Crystal record: La3YSe4 (Pm-3m)

La3YSe4 was derived from LaSe (Fm-3m) by replacing 25% of the La by Y in an ordered pattern.

Method
VASP relaxed the cell in LDA, with PBE PAW potentials (Se, Y_sv, La), a 450 eV cutoff, Gaussian smearing of 0.1 eV. A copy was also relaxed with the machine-learned potential PET-OMAD-S.

Computing times, on virtual CPUs of a shared server
Method | k-points | One run
LDA (VASP) | 6×6×6 | 98 s on 1 CPU
PET-OMAD-S | n/a | under 1 s on 1 CPU
One run is the wall time to compute the 8-atom cell from scratch, at fixed geometry with those k-points, plus any analysis of its bands, orbitals and charges, which differs between methods.

The density of states is a broadened average over interpolated bands, and can be 20% or more from the value at the Fermi level itself.

Properties
Property | LDA | PET-OMAD-S
Formation energy (eV/atom) | −1.989 | −1.851
Volume per atom (Å³) | 25.80 | 26.27
Bulk modulus (GPa) | n/a | 64
Density of states within 0.4 eV of E_F (states/eV per atom) | 0.53 | n/a

It has no band gap in LDA, and the states at the Fermi level are mainly La d, Y d and La f. Local-orbital vdW-DF in the program SIESTA disagrees on the volume per atom, giving 29.14 Å³. LDA in the program GPAW has no result, as it didn't converge within the allowed steps.

Stability
At 0 K, LDA finds no imaginary vibration at the zone centre. Its LDA energy of mixing from LaSe and YSe in the Fm-3m structure is +29 meV/atom.

Structure
The crystal is cubic (Pm-3m). Its primitive cell in fractional coordinates:
a, b, c = 5.91, 5.91, 5.91 Å; α, β, γ = 90°, 90°, 90°
Se 0.5 0.5 0.5
Se 0.5 0 0
Se 0 0.5 0
Se 0 0 0.5
Y 0 0 0
La 0 0.5 0.5
La 0.5 0 0.5
La 0.5 0.5 0